Relaxed structures: Ge3Si2

In Ge3Si2, a fraction x of the Si atoms was replaced by C. Every composition used one cell of 10 atoms with 4 of these sites, and the atoms and the lattice relaxed.

Ge3Si2 (Cm), relaxed in LDA (GPAW):
{"group": "Cm", "cell": {"a": 20.326, "b": 3.917, "c": 5.532, "beta": 105.79}, "sites": [["Ge", "2a", 0.0991, 0.5, 0.5973], ["Ge", "2a", 0.1009, 0, 0.8567], ["Ge", "2a", 0.2009, 0.5, 0.4466], ["Ge", "2a", 0.3008, 0.5, 0.8091], ["Ge", "2a", 0.4011, 0.5, 0.6469], ["Ge", "2a", 0.4972, 0, 0.2426], ["Si", "2a", 0, 0, 0.9981], ["Si", "2a", 0.2019, 0, 0.2002], ["Si", "2a", 0.3, 0, 0.0564], ["Si", "2a", 0.3981, 0, 0.3961]]}

Ge3C2 (Cm), relaxed in LDA (GPAW):
{"group": "Cm", "cell": {"a": 17.249, "b": 3.283, "c": 4.926, "beta": 105.46}, "sites": [["C", "2a", 0.0036, 0, 0.0292], ["C", "2a", 0.117, 0.5, 0.6469], ["C", "2a", 0.1988, 0.5, 0.8781], ["C", "2a", 0.2772, 0.5, 0.7867], ["Ge", "2a", 0.0239, 0.5, 0.8224], ["Ge", "2a", 0.0954, 0, 0.3855], ["Ge", "2a", 0.1959, 0, 0.1195], ["Ge", "2a", 0.2896, 0, 0.5712], ["Ge", "2a", 0.3897, 0.5, 0.0759], ["Ge", "2a", 0.409, 0, 0.4346]]}
